Relaxed structures: Na3AgS2

Biaxial strain was applied to Na3AgS2 in the (001) plane. Positive strain is tensile. The atoms and the rest of the lattice relaxed, so that the only stress is the imposed one.

Na3AgS2 (Ibam), relaxed in PBEsol (VASP):
{"group": "Ibam", "cell": {"a": 6.356, "b": 12.44, "c": 6.906}, "sites": [["Ag", "4c", 0, 0, 0], ["Na", "4b", 0, 0.5, 0.25], ["Na", "8g", 0, 0.2323, 0.25], ["S", "8j", 0.2313, 0.3694, 0.5]]}

Na3AgS2 (Ibam), relaxed in RPBE (SIESTA):
{"group": "Ibam", "cell": {"a": 6.545, "b": 12.906, "c": 7.153}, "sites": [["Ag", "4c", 0, 0, 0], ["Na", "4b", 0, 0.5, 0.25], ["Na", "8g", 0, 0.2314, 0.25], ["S", "8j", 0.2298, 0.3682, 0.5]]}

Na3AgS2 (Ibam), -0.5% biaxial strain in the (001) plane, relaxed in PBEsol (VASP):
{"group": "Ibam", "cell": {"a": 6.324, "b": 12.378, "c": 6.942}, "sites": [["Ag", "4c", 0, 0, 0], ["Na", "4b", 0, 0.5, 0.25], ["Na", "8g", 0, 0.2316, 0.25], ["S", "8j", 0.2301, 0.369, 0.5]]}

Na3AgS2 (Ibam), -0.5% biaxial strain in the (001) plane, relaxed in RPBE (SIESTA):
{"group": "Ibam", "cell": {"a": 6.512, "b": 12.84, "c": 7.184}, "sites": [["Ag", "4c", 0, 0, 0], ["Na", "4b", 0, 0.5, 0.25], ["Na", "8g", 0, 0.2306, 0.25], ["S", "8j", 0.2286, 0.3678, 0.5]]}

Na3AgS2 (Ibam), +0.5% biaxial strain in the (001) plane, relaxed in PBEsol (VASP):
{"group": "Ibam", "cell": {"a": 6.388, "b": 12.502, "c": 6.871}, "sites": [["Ag", "4c", 0, 0, 0], ["Na", "4b", 0, 0.5, 0.25], ["Na", "8g", 0, 0.2327, 0.25], ["S", "8j", 0.2324, 0.3698, 0.5]]}

Na3AgS2 (Ibam), +0.5% biaxial strain in the (001) plane, relaxed in RPBE (SIESTA):
{"group": "Ibam", "cell": {"a": 6.578, "b": 12.969, "c": 7.123}, "sites": [["Ag", "4c", 0, 0, 0], ["Na", "4b", 0, 0.5, 0.25], ["Na", "8g", 0, 0.2319, 0.25], ["S", "8j", 0.2309, 0.3685, 0.5]]}

Na3AgS2 (Ibam), +1% biaxial strain in the (001) plane, relaxed in PBEsol (VASP):
{"group": "Ibam", "cell": {"a": 6.42, "b": 12.565, "c": 6.836}, "sites": [["Ag", "4c", 0, 0, 0], ["Na", "4b", 0, 0.5, 0.25], ["Na", "8g", 0, 0.2331, 0.25], ["S", "8j", 0.2335, 0.3702, 0.5]]}

Na3AgS2 (Ibam), +1% biaxial strain in the (001) plane, relaxed in RPBE (SIESTA):
{"group": "Ibam", "cell": {"a": 6.611, "b": 13.034, "c": 7.095}, "sites": [["Ag", "4c", 0, 0, 0], ["Na", "4b", 0, 0.5, 0.25], ["Na", "8g", 0, 0.232, 0.25], ["S", "8j", 0.2318, 0.3688, 0.5]]}

Na3AgS2 (Ibam), +1% biaxial strain in the (001) plane, other dimensions held, relaxed in PBEsol (VASP):
{"group": "Ibam", "cell": {"a": 6.42, "b": 12.565, "c": 6.906}, "sites": [["Ag", "4c", 0, 0, 0], ["Na", "4b", 0, 0.5, 0.25], ["Na", "8g", 0, 0.2326, 0.25], ["S", "8j", 0.2334, 0.3701, 0.5]]}

Na3AgS2 (Ibam), +1% biaxial strain in the (001) plane, other dimensions held, relaxed in RPBE (SIESTA):
{"group": "Ibam", "cell": {"a": 6.611, "b": 13.034, "c": 7.154}, "sites": [["Ag", "4c", 0, 0, 0], ["Na", "4b", 0, 0.5, 0.25], ["Na", "8g", 0, 0.2314, 0.25], ["S", "8j", 0.2317, 0.3688, 0.5]]}
